Relaxed structures: In3P2As

A uniaxial stress strained In3P2As along [100]. Positive strain is tensile. Indices refer to the conventional cell of the ordered crystal (Imm2). On the cubic axes of the simpler crystal in which P and As aren't told apart, [100] is of the type <110>. The atoms and the rest of the lattice relaxed, so that the only stress is the imposed one.

In3P2As (Imm2), +1.5% uniaxial strain along [100], relaxed in PBE (VASP):
{"group": "Imm2", "cell": {"a": 4.333, "b": 12.8, "c": 5.982}, "sites": [["As", "2a", 0, 0, 0.7501], ["In", "2b", 0, 0.5, 0.9903], ["In", "4d", 0, 0.1709, 0.0066], ["P", "4d", 0, 0.3326, 0.7482]]}

In3P2As (Imm2), +3% uniaxial strain along [100], relaxed in PBE (VASP):
{"group": "Imm2", "cell": {"a": 4.397, "b": 12.804, "c": 5.934}, "sites": [["As", "2a", 0, 0, 0.7489], ["In", "2b", 0, 0.5, 0.9914], ["In", "4d", 0, 0.1709, 0.0077], ["P", "4d", 0, 0.3326, 0.7471]]}

In3P2As (Imm2), +4.5% uniaxial strain along [100], relaxed in PBE (VASP):
{"group": "Imm2", "cell": {"a": 4.461, "b": 12.806, "c": 5.884}, "sites": [["As", "2a", 0, 0, 0.7478], ["In", "2b", 0, 0.5, 0.9924], ["In", "4d", 0, 0.1709, 0.0088], ["P", "4d", 0, 0.3326, 0.7461]]}

In3P2As (Imm2), +4.5% uniaxial strain along [100], other dimensions held, relaxed in PBE (VASP):
{"group": "Imm2", "cell": {"a": 4.461, "b": 12.801, "c": 6.029}, "sites": [["As", "2a", 0, 0, 0.7477], ["In", "2b", 0, 0.5, 0.9923], ["In", "4d", 0, 0.1708, 0.0085], ["P", "4d", 0, 0.3325, 0.7466]]}
